Relaxed structures: ZrMo3Te8

Hydrostatic pressure was applied to ZrMo3Te8. The atoms and the lattice relaxed at each pressure.

ZrMo3Te8 (Pm), at 0.5 GPa, relaxed in rVV10:
{"group": "Pm", "cell": {"a": 6.635, "b": 3.573, "c": 13.661, "beta": 93.9}, "sites": [["Mo", "1a", 0.3194, 0, 0.5033], ["Mo", "1a", 0.8111, 0, 0.9935], ["Mo", "1b", 0.1721, 0.5, 0.0081], ["Te", "1a", 0.0892, 0, 0.1519], ["Te", "1a", 0.4043, 0, 0.8969], ["Te", "1a", 0.5532, 0, 0.3404], ["Te", "1a", 0.9661, 0, 0.616], ["Te", "1b", 0.0763, 0.5, 0.389], ["Te", "1b", 0.4358, 0.5, 0.6529], ["Te", "1b", 0.5788, 0.5, 0.1032], ["Te", "1b", 0.895, 0.5, 0.8497], ["Zr", "1b", 0.699, 0.5, 0.4951]]}

ZrMo3Te8 (Pm), at 1 GPa, relaxed in rVV10:
{"group": "Pm", "cell": {"a": 6.621, "b": 3.563, "c": 13.584, "beta": 94.06}, "sites": [["Mo", "1a", 0.3218, 0, 0.5034], ["Mo", "1a", 0.8085, 0, 0.9933], ["Mo", "1b", 0.1698, 0.5, 0.008], ["Te", "1a", 0.0875, 0, 0.1527], ["Te", "1a", 0.4014, 0, 0.8961], ["Te", "1a", 0.5545, 0, 0.3395], ["Te", "1a", 0.9694, 0, 0.6169], ["Te", "1b", 0.0777, 0.5, 0.3886], ["Te", "1b", 0.4393, 0.5, 0.6539], ["Te", "1b", 0.5768, 0.5, 0.1036], ["Te", "1b", 0.8922, 0.5, 0.8487], ["Zr", "1b", 0.7012, 0.5, 0.4951]]}

ZrMo3Te8 (Pm), at 2 GPa, relaxed in rVV10:
{"group": "Pm", "cell": {"a": 6.596, "b": 3.545, "c": 13.453, "beta": 94.24}, "sites": [["Mo", "1a", 0.3209, 0, 0.5037], ["Mo", "1a", 0.8091, 0, 0.993], ["Mo", "1b", 0.1712, 0.5, 0.008], ["Te", "1a", 0.0889, 0, 0.1542], ["Te", "1a", 0.4019, 0, 0.8951], ["Te", "1a", 0.5525, 0, 0.3379], ["Te", "1a", 0.9696, 0, 0.6179], ["Te", "1b", 0.0752, 0.5, 0.3878], ["Te", "1b", 0.4398, 0.5, 0.6558], ["Te", "1b", 0.5784, 0.5, 0.1044], ["Te", "1b", 0.8927, 0.5, 0.847], ["Zr", "1b", 0.6997, 0.5, 0.4952]]}
